Relaxed structures: Sr2ZnO3

In Sr2ZnO3, every Sr atom was replaced by Ca, Ba or Pb. Each began in the structure of Sr2ZnO3, and the atoms and the lattice relaxed within its symmetry.

Sr2ZnO3 (Immm), relaxed in BEEF-vdW (VASP):
{"group": "Immm", "cell": {"a": 3.537, "b": 4.042, "c": 13.17}, "sites": [["O", "2d", 0, 0.5, 0], ["O", "4i", 0, 0, 0.1583], ["Sr", "4i", 0, 0, 0.3499], ["Zn", "2a", 0, 0, 0]]}

Sr2ZnO3 (Immm), relaxed in r2SCAN+rVV10 (our DFT code):
{"group": "Immm", "cell": {"a": 3.456, "b": 3.963, "c": 12.91}, "sites": [["O", "2d", 0, 0.5, 0], ["O", "4i", 0, 0, 0.1573], ["Sr", "4i", 0, 0, 0.3501], ["Zn", "2a", 0, 0, 0]]}

Sr2ZnO3 (Immm), relaxed in r2SCAN0 (our DFT code):
{"group": "Immm", "cell": {"a": 3.458, "b": 3.952, "c": 12.919}, "sites": [["O", "2d", 0, 0.5, 0], ["O", "4i", 0, 0, 0.1567], ["Sr", "4i", 0, 0, 0.3497], ["Zn", "2a", 0, 0, 0]]}

Ca2ZnO3 (Immm), unstable to distortion according to a learned potential, relaxed in HSE06 (our DFT code):
{"group": "Immm", "cell": {"a": 3.248, "b": 3.791, "c": 12.605}, "sites": [["Ca", "4i", 0, 0, 0.3456], ["O", "2d", 0, 0.5, 0], ["O", "4i", 0, 0, 0.1636], ["Zn", "2a", 0, 0, 0]]}

Ca2ZnO3 (Immm), unstable to distortion according to a learned potential, relaxed in PBEsol (our DFT code):
{"group": "Immm", "cell": {"a": 3.217, "b": 3.785, "c": 12.479}, "sites": [["Ca", "4i", 0, 0, 0.3464], ["O", "2d", 0, 0.5, 0], ["O", "4i", 0, 0, 0.1642], ["Zn", "2a", 0, 0, 0]]}

Ca2ZnO3 (Immm), unstable to distortion according to a learned potential, relaxed in r2SCAN (our DFT code):
{"group": "Immm", "cell": {"a": 3.234, "b": 3.788, "c": 12.567}, "sites": [["Ca", "4i", 0, 0, 0.3462], ["O", "2d", 0, 0.5, 0], ["O", "4i", 0, 0, 0.1636], ["Zn", "2a", 0, 0, 0]]}

Ca2ZnO3 (Immm), unstable to distortion according to a learned potential, relaxed in BEEF-vdW (VASP):
{"group": "Immm", "cell": {"a": 3.299, "b": 3.853, "c": 12.794}, "sites": [["Ca", "4i", 0, 0, 0.3455], ["O", "2d", 0, 0.5, 0], ["O", "4i", 0, 0, 0.1646], ["Zn", "2a", 0, 0, 0]]}

Ca2ZnO3 (Immm), unstable to distortion according to a learned potential, relaxed in LDA (GPAW):
{"group": "Immm", "cell": {"a": 3.172, "b": 3.732, "c": 12.356}, "sites": [["Ca", "4i", 0, 0, 0.3466], ["O", "2d", 0, 0.5, 0], ["O", "4i", 0, 0, 0.1638], ["Zn", "2a", 0, 0, 0]]}

Ca2ZnO3 (Immm), unstable to distortion according to a learned potential, relaxed in r2SCAN+rVV10 (our DFT code):
{"group": "Immm", "cell": {"a": 3.214, "b": 3.781, "c": 12.529}, "sites": [["Ca", "4i", 0, 0, 0.3464], ["O", "2d", 0, 0.5, 0], ["O", "4i", 0, 0, 0.1637], ["Zn", "2a", 0, 0, 0]]}

Ca2ZnO3 (Immm), unstable to distortion according to a learned potential, relaxed in r2SCAN0 (our DFT code):
{"group": "Immm", "cell": {"a": 3.221, "b": 3.771, "c": 12.54}, "sites": [["Ca", "4i", 0, 0, 0.3459], ["O", "2d", 0, 0.5, 0], ["O", "4i", 0, 0, 0.1631], ["Zn", "2a", 0, 0, 0]]}

Ba2ZnO3 (Immm), relaxed in BEEF-vdW (VASP):
{"group": "Immm", "cell": {"a": 3.778, "b": 4.349, "c": 13.381}, "sites": [["Ba", "4i", 0, 0, 0.3529], ["O", "2d", 0, 0.5, 0], ["O", "4i", 0, 0, 0.1499], ["Zn", "2a", 0, 0, 0]]}

Ba2ZnO3 (Immm), relaxed in LDA (GPAW):
{"group": "Immm", "cell": {"a": 3.672, "b": 4.217, "c": 12.976}, "sites": [["Ba", "4i", 0, 0, 0.3528], ["O", "2d", 0, 0.5, 0], ["O", "4i", 0, 0, 0.1479], ["Zn", "2a", 0, 0, 0]]}

Ba2ZnO3 (Immm), relaxed in r2SCAN+rVV10 (our DFT code):
{"group": "Immm", "cell": {"a": 3.702, "b": 4.261, "c": 13.173}, "sites": [["Ba", "4i", 0, 0, 0.3527], ["O", "2d", 0, 0.5, 0], ["O", "4i", 0, 0, 0.1482], ["Zn", "2a", 0, 0, 0]]}

Ba2ZnO3 (Immm), relaxed in r2SCAN0 (our DFT code):
{"group": "Immm", "cell": {"a": 3.708, "b": 4.245, "c": 13.21}, "sites": [["Ba", "4i", 0, 0, 0.3526], ["O", "2d", 0, 0.5, 0], ["O", "4i", 0, 0, 0.1478], ["Zn", "2a", 0, 0, 0]]}

Pb2ZnO3 (Immm), unstable to distortion according to a learned potential, relaxed in HSE06 (our DFT code):
{"group": "Immm", "cell": {"a": 3.58, "b": 3.936, "c": 13.241}, "sites": [["O", "2d", 0, 0.5, 0], ["O", "4i", 0, 0, 0.156], ["Pb", "4i", 0, 0, 0.347], ["Zn", "2a", 0, 0, 0]]}

Pb2ZnO3 (Immm), unstable to distortion according to a learned potential, relaxed in PBEsol (our DFT code):
{"group": "Immm", "cell": {"a": 3.493, "b": 3.99, "c": 13.143}, "sites": [["O", "2d", 0, 0.5, 0], ["O", "4i", 0, 0, 0.1524], ["Pb", "4i", 0, 0, 0.3486], ["Zn", "2a", 0, 0, 0]]}

Pb2ZnO3 (Immm), unstable to distortion according to a learned potential, relaxed in r2SCAN (our DFT code):
{"group": "Immm", "cell": {"a": 3.529, "b": 3.993, "c": 13.202}, "sites": [["O", "2d", 0, 0.5, 0], ["O", "4i", 0, 0, 0.1523], ["Pb", "4i", 0, 0, 0.3485], ["Zn", "2a", 0, 0, 0]]}

Pb2ZnO3 (Immm), unstable to distortion according to a learned potential, relaxed in BEEF-vdW (VASP):
{"group": "Immm", "cell": {"a": 3.605, "b": 4.055, "c": 13.442}, "sites": [["O", "2d", 0, 0.5, 0], ["O", "4i", 0, 0, 0.1538], ["Pb", "4i", 0, 0, 0.3482], ["Zn", "2a", 0, 0, 0]]}

Pb2ZnO3 (Immm), unstable to distortion according to a learned potential, relaxed in LDA (GPAW):
{"group": "Immm", "cell": {"a": 3.44, "b": 3.948, "c": 12.978}, "sites": [["O", "2d", 0, 0.5, 0], ["O", "4i", 0, 0, 0.1516], ["Pb", "4i", 0, 0, 0.3486], ["Zn", "2a", 0, 0, 0]]}

Pb2ZnO3 (Immm), unstable to distortion according to a learned potential, relaxed in r2SCAN+rVV10 (our DFT code):
{"group": "Immm", "cell": {"a": 3.499, "b": 3.985, "c": 13.157}, "sites": [["O", "2d", 0, 0.5, 0], ["O", "4i", 0, 0, 0.1523], ["Pb", "4i", 0, 0, 0.3484], ["Zn", "2a", 0, 0, 0]]}

Pb2ZnO3 (Immm), unstable to distortion according to a learned potential, relaxed in r2SCAN0 (our DFT code):
{"group": "Immm", "cell": {"a": 3.565, "b": 3.915, "c": 13.149}, "sites": [["O", "2d", 0, 0.5, 0], ["O", "4i", 0, 0, 0.1559], ["Pb", "4i", 0, 0, 0.3471], ["Zn", "2a", 0, 0, 0]]}

Ca2ZnO3 (Immm), held on the lattice of Sr2ZnO3, relaxed in HSE06 (our DFT code):
{"group": "Immm", "cell": {"a": 3.48, "b": 3.975, "c": 12.961}, "sites": [["Ca", "4i", 0, 0, 0.3451], ["O", "2d", 0, 0.5, 0], ["O", "4i", 0, 0, 0.1625], ["Zn", "2a", 0, 0, 0]]}

Ca2ZnO3 (Immm), held on the lattice of Sr2ZnO3, relaxed in PBEsol (our DFT code):
{"group": "Immm", "cell": {"a": 3.453, "b": 3.966, "c": 12.841}, "sites": [["Ca", "4i", 0, 0, 0.346], ["O", "2d", 0, 0.5, 0], ["O", "4i", 0, 0, 0.163], ["Zn", "2a", 0, 0, 0]]}

Ca2ZnO3 (Immm), held on the lattice of Sr2ZnO3, relaxed in r2SCAN (our DFT code):
{"group": "Immm", "cell": {"a": 3.478, "b": 3.976, "c": 12.945}, "sites": [["Ca", "4i", 0, 0, 0.3459], ["O", "2d", 0, 0.5, 0], ["O", "4i", 0, 0, 0.1623], ["Zn", "2a", 0, 0, 0]]}

Ca2ZnO3 (Immm), held on the lattice of Sr2ZnO3, relaxed in BEEF-vdW (VASP):
{"group": "Immm", "cell": {"a": 3.537, "b": 4.042, "c": 13.17}, "sites": [["Ca", "4i", 0, 0, 0.3449], ["O", "2d", 0, 0.5, 0], ["O", "4i", 0, 0, 0.1639], ["Zn", "2a", 0, 0, 0]]}

Ca2ZnO3 (Immm), held on the lattice of Sr2ZnO3, relaxed in LDA (GPAW):
{"group": "Immm", "cell": {"a": 3.415, "b": 3.916, "c": 12.713}, "sites": [["Ca", "4i", 0, 0, 0.3464], ["O", "2d", 0, 0.5, 0], ["O", "4i", 0, 0, 0.1623], ["Zn", "2a", 0, 0, 0]]}

Ca2ZnO3 (Immm), held on the lattice of Sr2ZnO3, relaxed in r2SCAN+rVV10 (our DFT code):
{"group": "Immm", "cell": {"a": 3.456, "b": 3.964, "c": 12.909}, "sites": [["Ca", "4i", 0, 0, 0.3461], ["O", "2d", 0, 0.5, 0], ["O", "4i", 0, 0, 0.1624], ["Zn", "2a", 0, 0, 0]]}

Ca2ZnO3 (Immm), held on the lattice of Sr2ZnO3, relaxed in r2SCAN0 (our DFT code):
{"group": "Immm", "cell": {"a": 3.458, "b": 3.952, "c": 12.918}, "sites": [["Ca", "4i", 0, 0, 0.3455], ["O", "2d", 0, 0.5, 0], ["O", "4i", 0, 0, 0.1618], ["Zn", "2a", 0, 0, 0]]}
